Relaxed structures: InAl3P4

Hydrostatic pressure was applied to InAl3P4. The atoms and the lattice relaxed at each pressure.

InAl3P4 (P-4m2), relaxed in r2SCAN (VASP):
{"group": "P-4m2", "cell": {"a": 3.941, "c": 11.167}, "sites": [["Al", "1b", 0.5, 0.5, 0], ["Al", "2e", 0, 0, 0.2406], ["In", "1c", 0.5, 0.5, 0.5], ["P", "2g", 0, 0.5, 0.3588], ["P", "2g", 0, 0.5, 0.8797]]}

InAl3P4 (P-4m2), relaxed in WC (GPAW):
{"group": "P-4m2", "cell": {"a": 3.939, "c": 11.138}, "sites": [["Al", "1b", 0.5, 0.5, 0], ["Al", "2e", 0, 0, 0.2411], ["In", "1c", 0.5, 0.5, 0.5], ["P", "2g", 0, 0.5, 0.3597], ["P", "2g", 0, 0.5, 0.8794]]}

InAl3P4 (P-4m2), relaxed in SCAN+rVV10 (VASP):
{"group": "P-4m2", "cell": {"a": 3.935, "c": 11.107}, "sites": [["Al", "1b", 0.5, 0.5, 0], ["Al", "2e", 0, 0, 0.2406], ["In", "1c", 0.5, 0.5, 0.5], ["P", "2g", 0, 0.5, 0.3588], ["P", "2g", 0, 0.5, 0.8798]]}

InAl3P4 (P-4m2), at 0.5 GPa, relaxed in r2SCAN (VASP):
{"group": "P-4m2", "cell": {"a": 3.933, "c": 11.145}, "sites": [["Al", "1b", 0.5, 0.5, 0], ["Al", "2e", 0, 0, 0.2406], ["In", "1c", 0.5, 0.5, 0.5], ["P", "2g", 0, 0.5, 0.3588], ["P", "2g", 0, 0.5, 0.8797]]}

InAl3P4 (P-4m2), at 0.5 GPa, relaxed in PBEsol (VASP):
{"group": "P-4m2", "cell": {"a": 3.93, "c": 11.115}, "sites": [["Al", "1b", 0.5, 0.5, 0], ["Al", "2e", 0, 0, 0.241], ["In", "1c", 0.5, 0.5, 0.5], ["P", "2g", 0, 0.5, 0.3595], ["P", "2g", 0, 0.5, 0.8795]]}

InAl3P4 (P-4m2), at 0.5 GPa, relaxed in WC (GPAW):
{"group": "P-4m2", "cell": {"a": 3.931, "c": 11.115}, "sites": [["Al", "1b", 0.5, 0.5, 0], ["Al", "2e", 0, 0, 0.2411], ["In", "1c", 0.5, 0.5, 0.5], ["P", "2g", 0, 0.5, 0.3596], ["P", "2g", 0, 0.5, 0.8794]]}

InAl3P4 (P-4m2), at 0.5 GPa, relaxed in SCAN+rVV10 (VASP):
{"group": "P-4m2", "cell": {"a": 3.928, "c": 11.084}, "sites": [["Al", "1b", 0.5, 0.5, 0], ["Al", "2e", 0, 0, 0.2406], ["In", "1c", 0.5, 0.5, 0.5], ["P", "2g", 0, 0.5, 0.3589], ["P", "2g", 0, 0.5, 0.8797]]}

InAl3P4 (P-4m2), at 1 GPa, relaxed in r2SCAN (VASP):
{"group": "P-4m2", "cell": {"a": 3.926, "c": 11.124}, "sites": [["Al", "1b", 0.5, 0.5, 0], ["Al", "2e", 0, 0, 0.2406], ["In", "1c", 0.5, 0.5, 0.5], ["P", "2g", 0, 0.5, 0.3588], ["P", "2g", 0, 0.5, 0.8797]]}

InAl3P4 (P-4m2), at 1 GPa, relaxed in PBEsol (VASP):
{"group": "P-4m2", "cell": {"a": 3.923, "c": 11.092}, "sites": [["Al", "1b", 0.5, 0.5, 0], ["Al", "2e", 0, 0, 0.241], ["In", "1c", 0.5, 0.5, 0.5], ["P", "2g", 0, 0.5, 0.3594], ["P", "2g", 0, 0.5, 0.8795]]}

InAl3P4 (P-4m2), at 1 GPa, relaxed in WC (GPAW):
{"group": "P-4m2", "cell": {"a": 3.923, "c": 11.093}, "sites": [["Al", "1b", 0.5, 0.5, 0], ["Al", "2e", 0, 0, 0.2411], ["In", "1c", 0.5, 0.5, 0.5], ["P", "2g", 0, 0.5, 0.3596], ["P", "2g", 0, 0.5, 0.8794]]}

InAl3P4 (P-4m2), at 1 GPa, relaxed in SCAN+rVV10 (VASP):
{"group": "P-4m2", "cell": {"a": 3.921, "c": 11.061}, "sites": [["Al", "1b", 0.5, 0.5, 0], ["Al", "2e", 0, 0, 0.2406], ["In", "1c", 0.5, 0.5, 0.5], ["P", "2g", 0, 0.5, 0.3588], ["P", "2g", 0, 0.5, 0.8797]]}

InAl3P4 (P-4m2), at 2 GPa, relaxed in r2SCAN (VASP):
{"group": "P-4m2", "cell": {"a": 3.912, "c": 11.082}, "sites": [["Al", "1b", 0.5, 0.5, 0], ["Al", "2e", 0, 0, 0.2406], ["In", "1c", 0.5, 0.5, 0.5], ["P", "2g", 0, 0.5, 0.3587], ["P", "2g", 0, 0.5, 0.8797]]}

InAl3P4 (P-4m2), at 2 GPa, relaxed in PBEsol (VASP):
{"group": "P-4m2", "cell": {"a": 3.908, "c": 11.048}, "sites": [["Al", "1b", 0.5, 0.5, 0], ["Al", "2e", 0, 0, 0.2409], ["In", "1c", 0.5, 0.5, 0.5], ["P", "2g", 0, 0.5, 0.3594], ["P", "2g", 0, 0.5, 0.8795]]}

InAl3P4 (P-4m2), at 2 GPa, relaxed in WC (GPAW):
{"group": "P-4m2", "cell": {"a": 3.909, "c": 11.049}, "sites": [["Al", "1b", 0.5, 0.5, 0], ["Al", "2e", 0, 0, 0.241], ["In", "1c", 0.5, 0.5, 0.5], ["P", "2g", 0, 0.5, 0.3595], ["P", "2g", 0, 0.5, 0.8795]]}

InAl3P4 (P-4m2), at 2 GPa, relaxed in SCAN+rVV10 (VASP):
{"group": "P-4m2", "cell": {"a": 3.907, "c": 11.019}, "sites": [["Al", "1b", 0.5, 0.5, 0], ["Al", "2e", 0, 0, 0.2406], ["In", "1c", 0.5, 0.5, 0.5], ["P", "2g", 0, 0.5, 0.3588], ["P", "2g", 0, 0.5, 0.8797]]}
